Relaxed structures: Sc5RuPd4

One point defect at a time was put into Sc5RuPd4: Sc-on-Ru antisite; Pd vacancy (site 2 of 2). The perfect cell has 40 atoms. Its lattice was held, and the atoms relaxed.

A neutral Sc-on-Ru antisite in Sc5RuPd4 (P4/mmm), 40-atom cell, relaxed in r2SCAN:
{"group": "I4/mmm", "cell": {"a": 6.523, "c": 32.941}, "sites": [["Pd", "4e", 0, 0, 0.1022], ["Pd", "4e", 0, 0, 0.1994], ["Pd", "4e", 0, 0, 0.3009], ["Pd", "4e", 0, 0, 0.4038], ["Pd", "8g", 0, 0.5, 0.1003], ["Pd", "8g", 0, 0.5, 0.1992], ["Ru", "2a", 0, 0, 0], ["Ru", "4c", 0, 0.5, 0], ["Sc", "2b", 0, 0, 0.5], ["Sc", "8f", 0.25, 0.25, 0.25], ["Sc", "16m", 0.2387, 0.2387, 0.0488], ["Sc", "16m", 0.2481, 0.2481, 0.3502]]}

A neutral Sc-on-Ru antisite in Sc5RuPd4 (P4/mmm), 40-atom cell, relaxed in PBEsol:
{"group": "I4/mmm", "cell": {"a": 6.467, "c": 32.676}, "sites": [["Pd", "4e", 0, 0, 0.1024], ["Pd", "4e", 0, 0, 0.1992], ["Pd", "4e", 0, 0, 0.3006], ["Pd", "4e", 0, 0, 0.4035], ["Pd", "8g", 0, 0.5, 0.1002], ["Pd", "8g", 0, 0.5, 0.1992], ["Ru", "2a", 0, 0, 0], ["Ru", "4c", 0, 0.5, 0], ["Sc", "2b", 0, 0, 0.5], ["Sc", "8f", 0.25, 0.25, 0.25], ["Sc", "16m", 0.239, 0.239, 0.0488], ["Sc", "16m", 0.248, 0.248, 0.3503]]}

A neutral Pd vacancy (site 2 of 2) in Sc5RuPd4 (P4/mmm), 40-atom cell, relaxed in r2SCAN:
{"group": "I4mm", "cell": {"a": 6.523, "c": 32.941}, "sites": [["Pd", "2a", 0, 0, 0.099], ["Pd", "2a", 0, 0, 0.2002], ["Pd", "2a", 0, 0, 0.2991], ["Pd", "2a", 0, 0, 0.5996], ["Pd", "2a", 0, 0, 0.6981], ["Pd", "2a", 0, 0, 0.8051], ["Pd", "2a", 0, 0, 0.901], ["Pd", "4b", 0, 0.5, 0.0986], ["Pd", "4b", 0, 0.5, 0.1989], ["Pd", "4b", 0, 0.5, 0.3009], ["Pd", "4b", 0, 0.5, 0.4007], ["Ru", "2a", 0, 0, 0.5006], ["Ru", "2a", 0, 0, 0.9992], ["Ru", "4b", 0, 0.5, 0.4995], ["Sc", "8c", 0.2479, 0.2479, 0.7503], ["Sc", "8c", 0.248, 0.248, 0.4533], ["Sc", "8c", 0.2485, 0.2485, 0.3515], ["Sc", "8c", 0.2495, 0.2495, 0.0461], ["Sc", "8c", 0.2496, 0.2496, 0.1487]]}

A neutral Pd vacancy (site 2 of 2) in Sc5RuPd4 (P4/mmm), 40-atom cell, relaxed in PBEsol:
{"group": "I4mm", "cell": {"a": 6.467, "c": 32.676}, "sites": [["Pd", "2a", 0, 0, 0.0988], ["Pd", "2a", 0, 0, 0.2006], ["Pd", "2a", 0, 0, 0.2986], ["Pd", "2a", 0, 0, 0.5995], ["Pd", "2a", 0, 0, 0.6977], ["Pd", "2a", 0, 0, 0.8057], ["Pd", "2a", 0, 0, 0.901], ["Pd", "4b", 0, 0.5, 0.0985], ["Pd", "4b", 0, 0.5, 0.199], ["Pd", "4b", 0, 0.5, 0.301], ["Pd", "4b", 0, 0.5, 0.4008], ["Ru", "2a", 0, 0, 0.5008], ["Ru", "2a", 0, 0, 0.999], ["Ru", "4b", 0, 0.5, 0.4994], ["Sc", "8c", 0.2474, 0.2474, 0.7504], ["Sc", "8c", 0.2476, 0.2476, 0.4531], ["Sc", "8c", 0.2477, 0.2477, 0.3517], ["Sc", "8c", 0.2493, 0.2493, 0.1487], ["Sc", "8c", 0.2495, 0.2495, 0.0461]]}
